Relaxed structures: AgO

In AgO, every Ag atom was replaced by Na or Cu. Each began in the structure of AgO, and the atoms and the lattice relaxed within its symmetry.

AgO (P42/mmc), relaxed in RPBE (SIESTA):
{"group": "P4_2/mmc", "cell": {"a": 3.353, "c": 5.636}, "sites": [["Ag", "2c", 0, 0.5, 0], ["O", "2e", 0, 0, 0.25]]}

NaO (P42/mmc), unstable to distortion according to a learned potential, relaxed in PBEsol (VASP):
{"group": "P4_2/mmc", "cell": {"a": 4.047, "c": 3.91}, "sites": [["Na", "2c", 0, 0.5, 0], ["O", "2e", 0, 0, 0.25]]}

NaO (P42/mmc), unstable to distortion according to a learned potential, relaxed in r2SCAN (VASP):
{"group": "P4_2/mmc", "cell": {"a": 4.019, "c": 3.953}, "sites": [["Na", "2c", 0, 0.5, 0], ["O", "2e", 0, 0, 0.25]]}

NaO (P42/mmc), unstable to distortion according to a learned potential, relaxed in RPBE (SIESTA):
{"group": "P4_2/mmc", "cell": {"a": 4.151, "c": 4.084}, "sites": [["Na", "2c", 0, 0.5, 0], ["O", "2e", 0, 0, 0.25]]}

CuO (P42/mmc), relaxed in RPBE (SIESTA):
{"group": "P4_2/mmc", "cell": {"a": 2.99, "c": 5.206}, "sites": [["Cu", "2c", 0, 0.5, 0], ["O", "2e", 0, 0, 0.25]]}

CuO (P42/mmc), held on the lattice of AgO, relaxed in PBEsol (VASP):
{"group": "P4_2/mmc", "cell": {"a": 3.227, "c": 5.477}, "sites": [["Cu", "2c", 0, 0.5, 0], ["O", "2e", 0, 0, 0.25]]}

CuO (P42/mmc), held on the lattice of AgO, relaxed in RPBE (SIESTA):
{"group": "P4_2/mmc", "cell": {"a": 3.353, "c": 5.635}, "sites": [["Cu", "2c", 0, 0.5, 0], ["O", "2e", 0, 0, 0.25]]}
